Computed properties of VNbO5 (C2/m)

VNbO5 was modelled from TaNbO5 (C2/m; itself made from Ta2O5 by substitution) by replacing Ta by V.

How was it computed?
Structure relaxed by r2SCAN in the program VASP. Also run on that structure: the hybrid HSE06 (VASP). Relaxed separately: PBEsol (VASP).

Computing times, on virtual CPUs of a shared Intel Xeon server
Method | k-points | One run
r2SCAN (VASP) | 5×5×4 | not given
r2SCAN (GPAW) | 5×5×4 | 28 min on 8 CPUs
PBEsol (VASP) | 5×5×4 | not given
mBJ (VASP) | 5×5×4 | not given
HSE06 (VASP) | 3×3×2 | not given
One run is the wall time to compute the 14-atom cell from scratch, at fixed geometry with those k-points, plus any analysis of its bands, orbitals and charges, which differs between methods.

A machine-learned potential finds that this structure, once disturbed, distorts and gains at least 29 meV per atom.

Where are the atoms?
The crystal is monoclinic (C2/m). Its primitive cell in POSCAR format:
VNbO5
1.0
-3.6629 3.7532 0.0369
3.6629 3.7532 0.0369
0 -1.9694 -6.5856
O Nb V
10 2 2
Direct
0.0555 0.5852 0.8007
0.9445 0.4148 0.1993
0.0534 0.0534 0.7686
0.3907 0.3907 0.1131
0.308 0.308 0.512
0.5852 0.0555 0.8007
0.4148 0.9445 0.1993
0.6093 0.6093 0.8869
0.9466 0.9466 0.2314
0.692 0.692 0.488
0.3069 0.3069 0.8166
0.6931 0.6931 0.1834
0.2026 0.2026 0.2635
0.7974 0.7974 0.7365

What does the calculation predict?
Property | r2SCAN | HSE06 | PBEsol
Band gap (eV) | 1.34 | 2.25 | 1.02
Formation energy (eV/atom) | −2.661 | n/a | −2.507
Volume per atom (Å³) | 12.90 | n/a | 12.84
Harmonic-mean electron mass (m_e) | 0.676 | n/a | n/a

In r2SCAN the gap is nearly direct; the valence edge is mainly O p; the conduction edge is mainly V d and Nb d.

What is known of its stability?
At 0 K, the machine-learned potential MACE-MPA-0+D3(BJ) finds it unstable, with imaginary vibration at the zone centre (down to 154i cm⁻¹).